Computed properties of Ti4AlSb (C2/m)

The starting structure is a calculated one from the Alexandria database (agm005824574).

Structure relaxed by r2SCAN in our DFT code. Also run on that structure: the hybrid HSE06 (our DFT code). Relaxed separately: PBEsol (our DFT code) and the machine-learned potential MACE-MPA-0.

Computing times, on virtual CPUs of a shared AMD EPYC server
Method | k-points | One run
r2SCAN (our DFT code) | 10×10×6 | 79 s on 1 CPU
r2SCAN (VASP) | 10×10×6 | not given
PBEsol (our DFT code) | 10×10×6 | 46 s on 1 CPU
TM (VASP) | 10×10×6 | not given
r2SCAN+SOC (our DFT code) | 10×10×6 | 76 s on 2 CPUs
HSE06 (our DFT code) | 10×10×6 | 44 s on 8 CPUs
MACE-MPA-0 | n/a | under 1 s on 1 CPU
PBEsol+DMFT (w2dynamics) | 10×10×6 | not given
One run is the wall time to compute the 6-atom cell from scratch, at fixed geometry with those k-points, plus any analysis of its bands, orbitals and charges, which differs between methods. DMFT's k-points and times are for primitive cells, which can have fewer atoms, and one run covers its bands and all the iterations of its loop.

HSE06 tends to make a metal's bands too wide and its moments too large, so a GGA is often nearer to measurement. The density of states is a broadened average over interpolated bands, and can be 20% or more from the value at the Fermi level itself.

data_Ti4AlSb
_symmetry_space_group_name_H-M 'C2/m'
_symmetry_Int_Tables_number 12
_cell_length_a 9.53
_cell_length_b 3.71
_cell_length_c 6.207
_cell_angle_alpha 90
_cell_angle_beta 108.76
_cell_angle_gamma 90
loop_
_atom_site_label
_atom_site_fract_x
_atom_site_fract_y
_atom_site_fract_z
Al1 0 0 0
Ti1 0.6689 0 0.3257
Ti2 0.3325 0 0.1567
Sb1 0 0 0.5

At 0 K, PBEsol finds no imaginary vibration at the zone centre.

Property | r2SCAN | HSE06 | PBEsol | MACE-MPA-0
Formation energy (eV/atom) | −0.393 | n/a | −0.386 | −0.342
Volume per atom (Å³) | 17.32 | n/a | 16.91 | 17.45
Bulk modulus (GPa) | n/a | n/a | 125 | 121
Density of states at E_F (states/eV per atom) | 0.82 | 0.66 | 0.87 | n/a
Shear modulus (GPa) | n/a | n/a | 65 | 56
Debye temperature from elasticity (K) | n/a | n/a | 443 | 413
Highest phonon at Γ (cm⁻¹) | n/a | n/a | 306 | 246

It has no band gap in r2SCAN, and the states at the Fermi level are mainly Ti d. It has none in HSE06 either. Dynamical mean-field theory (PBEsol+DMFT in w2dynamics; U = 3.7 eV and J = 0.57 eV on Ti d; a static U of 2 eV on Sb p) describes the paramagnet at 600 K. Such results depend on U and J, and some true Mott insulators stay metals. The paramagnet is a Fermi liquid. It has a mass enhancement of 1.2 and no large unscreened d moment.